Crystal record: B5PAsSb3 (R3m)

B5PAsSb3 was derived from Al5PAsSb3 (R3m; itself made from AlSb by substitution) by replacing Al by B.

Method
The geometry is from r2SCAN (our DFT code, 500 eV cutoff) under symmetry constraints. Single-point runs followed with the hybrid HSE06 (VASP). Values from PBEsol (our DFT code) follow a separate relaxation.

Computing times, on virtual CPUs of a shared AMD EPYC server
Method | k-points | One run
r2SCAN (our DFT code) | 8×8×8 | 86 s on 1 CPU
PBEsol (our DFT code) | 8×8×8 | 56 s on 1 CPU
SCAN+rVV10 (VASP) | 8×8×8 | not given
r2SCAN+rVV10 (our DFT code) | 8×8×8 | 55 s on 1 CPU
HSE06 (VASP) | 5×5×5 | not given
One run is the wall time to compute the 10-atom cell from scratch, at fixed geometry with those k-points, plus any analysis of its bands, orbitals and charges, which differs between methods.

Spin-orbit coupling is left out of the properties listed below, though the crystal holds Sb. The formation energy's elemental references include orthorhombic P.

Structure
The crystal is trigonal (R3m). Its primitive cell in fractional coordinates:
a, b, c = 3.556, 3.556, 14.677 Å; α, β, γ = 96.96°, 90°, 120°
B 0.9989 0.9977 0.9966
B 0.4032 0.8065 0.2097
B 0.795 0.59 0.385
B 0.1989 0.3978 0.5968
B 0.6031 0.2062 0.8093
P 0.7505 0.501 0.2515
As 0.9516 0.9033 0.8549
Sb 0.3508 0.7016 0.0524
Sb 0.1472 0.2944 0.4416
Sb 0.5508 0.1016 0.6523

Properties
Property | r2SCAN | HSE06 | PBEsol
Band gap (eV) | 0.67 | 1.13 | 0.44
Formation energy (eV/atom) | 0.183 | n/a | 0.229
Volume per atom (Å³) | 15.91 | n/a | 15.68
Harmonic-mean electron mass (m_e) | 0.315 | n/a | n/a
Harmonic-mean hole mass (m_e) | 0.22 | n/a | n/a

In r2SCAN the gap is indirect; the valence edge is mainly B p and Sb p.

Stability
At 0 K, r2SCAN finds no imaginary vibration at the zone centre. In r2SCAN it is unstable against its elements.